Relaxed structures: TaCo2

The amount of Mo in TaCo2 was varied, by putting it in place of one Ta atom in cells of 24 and 12 atoms. In each cell the atoms and the lattice relaxed.

Mo substituting for Ta in TaCo2 (Fd-3m), 12.5% Mo, spin-polarized, relaxed in PBE (VASP):
{"group": "P-43m", "cell": {"a": 6.707}, "sites": [["Co", "4e", 0.3758, 0.3758, 0.6242], ["Co", "12i", 0.1257, 0.1257, 0.6246], ["Mo", "1a", 0, 0, 0], ["Ta", "3c", 0, 0.5, 0.5], ["Ta", "4e", 0.2432, 0.2432, 0.2432]]}

Mo substituting for Ta in TaCo2 (Fd-3m), 25% Mo, spin-polarized, relaxed in PBE (VASP):
{"group": "P-4m2", "cell": {"a": 4.732, "c": 6.693}, "sites": [["Co", "4j", 0, 0.2494, 0.8757], ["Co", "4k", 0.2492, 0.5, 0.626], ["Mo", "1d", 0, 0, 0.5], ["Ta", "1b", 0.5, 0.5, 0], ["Ta", "2g", 0, 0.5, 0.262]]}
